Hexagonal ScZn2GaO5 from first principles

The starting structure is that of Zn2InGaO5 (P6_3/mmc), with In replaced by Sc.

How was it computed?
The geometry is from PBEsol (VASP, 520 eV cutoff) under symmetry constraints. Single-point runs followed with the hybrid HSEsol (VASP). Values from LDA+U (Quantum ESPRESSO; U = 7 eV on Zn 3d with atomic projectors) and the machine-learned potential SevenNet-0 follow a separate relaxation.

Computing times, on virtual CPUs of a shared Intel Xeon server
Method | k-points | One run
PBEsol (VASP) | 7×7×1 | not given
LDA+U (Quantum ESPRESSO) | 7×7×1 | 2 min on 4 CPUs
r2SCAN (VASP) | 7×7×1 | not given
HSEsol (VASP) | 4×4×1 | not given
SevenNet-0 | n/a | under 1 s on 1 CPU
One run is the wall time to compute the 18-atom cell from scratch, at fixed geometry with those k-points, plus any analysis of its bands, orbitals and charges, which differs between methods.

Where are the atoms?
data_ScZn2GaO5
_symmetry_space_group_name_H-M 'P63/mmc'
_symmetry_Int_Tables_number 194
_cell_length_a 3.263
_cell_length_b 3.263
_cell_length_c 22.299
_cell_angle_alpha 90
_cell_angle_beta 90
_cell_angle_gamma 120
loop_
_atom_site_label
_atom_site_fract_x
_atom_site_fract_y
_atom_site_fract_z
O1 0.6667 0.3333 0.0452
O2 0 0 0.1611
O3 0.6667 0.3333 0.25
Sc1 0 0 0
Zn1 0.6667 0.3333 0.1329
Ga1 0 0 0.25

Sc has 6 O at 2.14 Å; Zn has 4 O at 1.96 to 1.99 Å; Ga has 5 O at 1.88 to 1.98 Å.

What does the calculation predict?
Property | Method and value
Band gap (eV) | PBEsol gives 2.01, HSEsol gives 3.74
Formation energy (eV/atom) | PBEsol gives −2.217, SevenNet-0 gives −2.165
Volume per atom (Å³) | PBEsol gives 11.42, LDA+U gives 11.04, SevenNet-0 gives 11.88
Mean static permittivity | PBEsol gives 13.9
Bulk modulus (GPa) | SevenNet-0 gives 151
Harmonic-mean electron mass (m_e) | PBEsol gives 0.303
Mean electronic permittivity | PBEsol gives 4.42

In PBEsol the gap is direct; the valence edge is mainly O p and Zn d.

What is known of its stability?
At 0 K, PBEsol finds no imaginary vibration at the zone centre.